Relaxed structures: AgCNS

In AgCNS, one Ag atom in 8 was replaced by Fe, Sn or Te. All runs used one cell of 32 atoms, in which the atoms and the lattice relaxed.

AgCNS (Pnnm), relaxed in PBEsol:
{"group": "Pnnm", "cell": {"a": 6.887, "b": 11.227, "c": 4.09}, "sites": [["Ag", "4g", 0.1898, 0.153, 0], ["C", "4g", 0.1604, 0.3772, 0.5], ["N", "4g", 0.2482, 0.4668, 0.5], ["S", "4g", 0.0395, 0.2496, 0.5]]}

Fe substituting for Ag in AgCNS (Pnnm), 1 in 8, spin-polarized, relaxed in PBEsol:
32
Lattice="-6.8296 -0.0293 -4.0339 6.8296 0.0293 -4.0339 -0.0462 -11.1776 0" pbc="T T T"
S 0.325 -8.462 -6.188
C 1.103 -6.986 -6.14
N 1.677 -5.963 -6.123
Ag 2.084 -3.866 -6.15
Ag -2.148 -7.371 -6.022
N -1.718 -5.288 -6
C -1.134 -4.271 -6.015
S -0.318 -2.832 -6.038
N -5.055 -11.18 -4.034
N -1.681 -10.792 -4.034
N 5.108 -10.821 -4.034
C -2.352 -9.829 -4.034
C 4.49 -9.824 -4.034
Ag 1.218 -9.481 -4.034
Fe -5.447 -9.345 -4.034
S -3.302 -8.462 -4.034
S 3.647 -8.399 -4.034
S 3.107 -2.854 -4.034
S -3.809 -2.579 -4.034
Ag -1.361 -1.728 -4.034
Ag 5.466 -1.746 -4.034
C 2.294 -1.411 -4.034
C -4.552 -1.093 -4.034
N 1.701 -0.398 -4.034
N -1.718 -5.288 -2.068
C -1.134 -4.271 -2.053
Ag -2.148 -7.371 -2.046
S -0.318 -2.832 -2.03
S 0.325 -8.462 -1.88
C 1.103 -6.986 -1.928
N 1.677 -5.963 -1.945
Ag 2.084 -3.866 -1.918

Fe substituting for Ag in AgCNS (Pnnm), 1 in 8, spin-polarized, relaxed in r2SCAN:
32
Lattice="-6.8975 -0.0267 -4.0935 6.8975 0.0267 -4.0935 -0.0422 -11.1894 0" pbc="T T T"
S 0.199 -8.484 -6.291
Ag 2.26 -3.974 -6.257
C 1.054 -7.063 -6.219
N 1.692 -6.087 -6.182
Ag -2.313 -7.265 -6.139
N -1.76 -5.16 -6.076
C -1.096 -4.2 -6.102
S -0.189 -2.824 -6.138
N -1.668 -10.677 -4.093
N 5.169 -10.712 -4.093
C -2.405 -9.771 -4.093
C 4.478 -9.771 -4.093
Ag 1.043 -9.598 -4.093
Fe -5.602 -9.461 -4.093
S -3.414 -8.46 -4.093
S 3.548 -8.409 -4.093
S 3.257 -2.867 -4.093
S -3.699 -2.605 -4.093
Ag 5.646 -1.652 -4.093
Ag -1.197 -1.63 -4.093
C 2.368 -1.478 -4.093
C -4.531 -1.176 -4.093
N 1.711 -0.514 -4.093
N -5.076 -0.136 -4.093
N -1.76 -5.16 -2.111
C -1.096 -4.2 -2.085
Ag -2.313 -7.265 -2.048
C 1.054 -7.063 -1.968
N 1.692 -6.087 -2.005
S -0.189 -2.824 -2.049
S 0.199 -8.484 -1.896
Ag 2.26 -3.974 -1.93

Sn substituting for Ag in AgCNS (Pnnm), 1 in 8, spin-polarized, relaxed in PBEsol:
32
Lattice="-6.9178 -0.0053 -4.1305 6.8665 -0.1512 -4.0455 0.1162 -11.267 -0.2071" pbc="T T T"
Ag -1.928 -7.508 -6.205
N -1.658 -5.381 -6.233
C -1.065 -4.37 -6.169
S 0.349 -8.665 -6.135
C 1.198 -7.269 -6.095
N 1.881 -6.301 -6.077
S -0.228 -2.937 -6.114
Ag 2.142 -4.171 -5.988
N 5.667 -10.804 -4.442
N 1.727 -0.508 -4.358
C 4.854 -9.943 -4.305
S -3.205 -8.522 -4.261
C 2.387 -1.478 -4.267
N -1.715 -10.926 -4.201
C -2.331 -9.925 -4.209
S 3.829 -8.69 -4.086
S -3.613 -2.962 -4.075
S 3.288 -2.862 -4.123
Ag 5.669 -1.772 -4.067
C -4.611 -1.664 -4.061
Ag -1.264 -1.71 -4.149
N -5.402 -0.785 -4.066
Ag 1.377 -9.837 -3.699
S -0.137 -7.94 -2.733
C 0.939 -6.781 -2.296
Ag -2.572 -7.113 -2.14
Ag 2.236 -3.891 -2.079
S -0.168 -2.779 -2.086
N 1.732 -5.961 -2.002
N -1.84 -5.062 -2.022
C -1.118 -4.136 -2.048
Sn 1.121 -9.954 -0.874

Te substituting for Ag in AgCNS (Pnnm), 1 in 8, spin-polarized, relaxed in PBEsol:
32
Lattice="-7.3981 0.1598 -3.4758 7.8616 -0.0097 -4.3407 0.1466 -10.8926 0.1945" pbc="T T T"
Te 1.929 -9.967 -6.938
S 0.134 -7.965 -6.036
Ag -2.293 -6.788 -6.01
N -1.66 -4.757 -5.971
C 1.119 -6.644 -5.905
C -0.933 -3.837 -5.907
N 1.799 -5.695 -5.8
S 0.065 -2.523 -5.777
Ag 2.239 -3.795 -5.069
S 4.297 -8.075 -4.6
N 5.58 -10.585 -4.355
C 5.053 -9.538 -4.445
Ag 1.227 -9.378 -4.264
Ag 7.159 -0.956 -4.229
N -1.436 -10.35 -3.864
C -2.097 -9.373 -3.908
S -2.989 -7.992 -3.923
S 3.735 -2.436 -3.804
Ag -1.085 -1.511 -3.707
C 2.762 -1.103 -3.705
N 2.064 -0.164 -3.605
S -3.288 -2.948 -3.534
C -4.157 -1.642 -3.135
N -4.792 -0.696 -2.82
S 0.473 -8.207 -2.075
Ag 2.565 -3.831 -2.091
C 1.409 -6.853 -2.031
N 2.091 -5.895 -1.978
Ag -1.835 -7.002 -1.857
S 0.2 -2.532 -1.765
N -1.246 -4.963 -1.596
C -0.651 -3.954 -1.65

Te substituting for Ag in AgCNS (Pnnm), 1 in 8, spin-polarized, relaxed in r2SCAN:
32
Lattice="-7.3519 0.1075 -3.6629 7.6684 0.071 -4.264 0.0529 -11.0629 0.2309" pbc="T T T"
Te 1.698 -10.154 -6.985
S 0.001 -7.986 -6.147
Ag -2.571 -6.778 -6.145
C 1.044 -6.716 -6.054
N 1.78 -5.816 -5.969
N -1.73 -4.78 -6.016
C -0.983 -3.886 -5.954
S 0.044 -2.602 -5.839
Ag 2.377 -3.941 -5.176
S 3.902 -8.116 -4.5
C 4.707 -9.551 -4.355
N 5.255 -10.579 -4.277
Ag 1.167 -9.449 -4.309
C -2.271 -9.479 -3.968
S -3.122 -8.075 -3.982
Ag 6.859 -0.891 -4.009
N -1.661 -10.479 -3.933
S 3.693 -2.426 -3.819
C 2.64 -1.155 -3.773
Ag -1.082 -1.466 -3.735
N 1.881 -0.27 -3.703
S -3.372 -3.109 -3.624
C -4.22 -1.805 -3.209
N -4.836 -0.863 -2.866
S 0.377 -8.295 -2.108
C 1.326 -6.958 -2.079
Ag 2.479 -3.896 -2.118
N 2.031 -6.023 -2.047
Ag -2.005 -7.033 -1.914
S 0.105 -2.587 -1.747
C -0.756 -3.993 -1.598
N -1.361 -4.985 -1.509
